Relaxed structures: CuCoCr4S8

One point defect at a time was put into CuCoCr4S8: S vacancy (next to 1 Co and 3 Cr); Cu interstitial. The perfect cell has 28 atoms. Its lattice was held, and the atoms relaxed.

CuCoCr4S8 (F-43m), spin-polarized, relaxed in r2SCAN:
{"group": "F-43m", "cell": {"a": 9.898}, "sites": [["Co", "4c", 0.25, 0.25, 0.25], ["Cr", "16e", 0.1268, 0.1268, 0.6268], ["Cu", "4a", 0, 0, 0], ["S", "16e", 0.1174, 0.1174, 0.3826], ["S", "16e", 0.1324, 0.1324, 0.8676]]}

CuCoCr4S8 (F-43m), spin-polarized, relaxed in PBEsol (doubtful):
{"group": "F-43m", "cell": {"a": 9.616}, "sites": [["Co", "4c", 0.25, 0.25, 0.25], ["Cr", "16e", 0.1234, 0.1234, 0.6234], ["Cu", "4a", 0, 0, 0], ["S", "16e", 0.1211, 0.1211, 0.3789], ["S", "16e", 0.1332, 0.1332, 0.8668]]}

A neutral S vacancy (next to 1 Co and 3 Cr) in CuCoCr4S8 (F-43m), 28-atom cell, spin-polarized, relaxed in PBEsol (doubtful):
27
Lattice="0 4.8078 -4.8078 0 4.8078 4.8078 9.6156 0 0" pbc="T T T"
Cu 0.003 4.795 -4.795
S 3.65 3.689 -3.689
Cr 6.016 3.631 -3.631
S 8.337 3.532 -3.532
Cr 3.615 6.014 -3.466
Co 2.382 2.452 -2.452
S 8.385 1.281 -1.281
S 6.062 3.502 -1.288
Cr 6.132 1.181 -1.181
Cr 8.408 3.617 -1.196
S 1.155 3.659 -1.161
Cr 1.192 6.029 -1.221
S 3.528 6.021 -1.213
S 8.452 5.979 -1.171
Cr 3.615 8.274 -1.206
Cu 4.845 4.776 0.032
S 5.928 1.188 1.13
S 1.155 5.968 1.149
S 1.301 1.28 1.242
Cr 1.164 3.61 1.198
S 8.437 3.651 1.157
Cr 8.408 6.004 1.191
S 3.514 3.531 1.277
S 6.062 6.096 1.306
Co 7.193 2.41 2.397
S 1.301 3.566 3.527
S 5.928 3.678 3.619

A neutral Cu interstitial in CuCoCr4S8 (F-43m), 28-atom cell, spin-polarized, relaxed in r2SCAN:
29
Lattice="0 4.9491 -4.9491 0 4.9491 4.9491 9.8981 0 0" pbc="T T T"
Cu 0.004 4.943 -4.94
S 1.304 6.256 -3.633
Co 2.481 2.487 -2.482
Co 7.486 7.337 -2.308
S 6.231 3.674 -1.409
S 8.578 1.303 -1.287
Cr 8.665 3.665 -1.262
S 3.611 6.304 -1.343
S 3.789 1.18 -1.166
S 1.166 3.781 -1.156
Cr 1.26 6.205 -1.243
S 8.777 6.047 -1.088
Cu 4.837 5.055 -0.023
Cu 6.456 3.474 0.777
S 3.79 8.748 1.143
S 6.111 1.202 1.192
Cr 3.669 1.256 1.24
S 8.708 3.758 1.231
S 1.173 6.103 1.175
Cr 6.21 8.636 1.18
Cr 1.264 3.687 1.256
S 3.631 3.653 1.303
Cr 8.671 6.198 1.296
S 6.263 6.258 1.296
S 8.596 8.572 1.311
S 1.3 3.641 3.639
Cr 3.67 3.723 3.689
Cr 6.195 6.207 3.67
S 6.1 3.799 3.757

A neutral Cu interstitial in CuCoCr4S8 (F-43m), 28-atom cell, spin-polarized, relaxed in PBEsol (doubtful):
29
Lattice="0 4.8078 -4.8078 0 4.8078 4.8078 9.6156 0 0" pbc="T T T"
Cu 0.005 4.792 -4.791
S 5.947 5.951 -3.559
S 8.336 3.519 -3.514
S 1.266 6.09 -3.517
Co 2.41 2.419 -2.413
Co 7.254 7.14 -2.277
S 6.021 3.581 -1.441
S 3.497 6.138 -1.302
S 3.637 1.191 -1.159
Cr 5.978 1.195 -1.179
S 8.319 1.274 -1.228
S 1.159 3.637 -1.169
Cr 8.43 3.597 -1.171
Cr 1.188 5.991 -1.17
S 8.473 5.924 -1.075
Cu 4.725 4.897 -0.041
Cu 6.36 3.313 0.637
Cr 5.993 8.422 1.06
S 3.627 8.466 1.143
Cr 3.595 1.193 1.185
Cr 1.202 3.618 1.173
S 1.167 5.975 1.181
S 3.529 3.55 1.277
S 8.496 3.642 1.301
Cr 8.444 5.991 1.256
S 6.081 6.082 1.287
S 1.28 3.529 3.525
Cr 3.616 3.658 3.617
S 5.968 3.652 3.593
